Relaxed structures: In3GaSe4

The amount of Ge in In3GaSe4 was varied, by putting it in place of one In atom (site 2 of 3) in cells of 32 and 16 atoms. In each cell the atoms and the lattice relaxed.

Ge substituting for In (site 2 of 3) in In3GaSe4 (P3m1), 8.33% Ge, spin-polarized, relaxed in PBE+D3(BJ) (GPAW):
{"group": "P3m1", "cell": {"a": 7.911, "c": 16.551}, "sites": [["Ga", "1c", "2/3", "1/3", 0.6696], ["Ga", "3d", 0.1661, 0.3321, 0.6655], ["Ge", "1c", "2/3", "1/3", 0.83], ["In", "1a", 0, 0, 0.1666], ["In", "1a", 0, 0, 0.3352], ["In", "3d", 0.0006, 0.5003, 0.3352], ["In", "3d", 0.0008, 0.5004, 0.1672], ["In", "3d", 0.1639, 0.3278, 0.8234], ["Se", "1a", 0, 0, 0.599], ["Se", "1a", 0, 0, 0.9073], ["Se", "1c", "2/3", "1/3", 0.0877], ["Se", "1c", "2/3", "1/3", 0.4148], ["Se", "3d", 0.001, 0.5005, 0.6012], ["Se", "3d", 0.1668, 0.3336, 0.4156], ["Se", "3d", 0.167, 0.334, 0.0865], ["Se", "3d", 0.5038, 0.0076, 0.9021]]}

Ge substituting for In (site 2 of 3) in In3GaSe4 (P3m1), 16.7% Ge, relaxed in PBE+D3(BJ) (GPAW):
16
Lattice="1.9848 -3.4379 0 1.9848 3.4379 0 0 0 32.636" pbc="T T T"
Se 0 0 1.473
In 1.985 -1.146 2.787
In 1.985 -1.146 5.57
Se 0 0 6.893
Se 1.985 -1.146 9.916
Ga 0 0 11.003
Ge 0 0 13.551
Se 1.985 -1.146 14.588
Se 0 0 17.589
In 1.985 -1.146 18.913
In 1.985 -1.146 21.697
Se 0 0 23.013
Se 1.985 -1.146 26.06
Ga 0 0 27.159
In 0 0 29.78
Se 1.985 -1.146 31.096
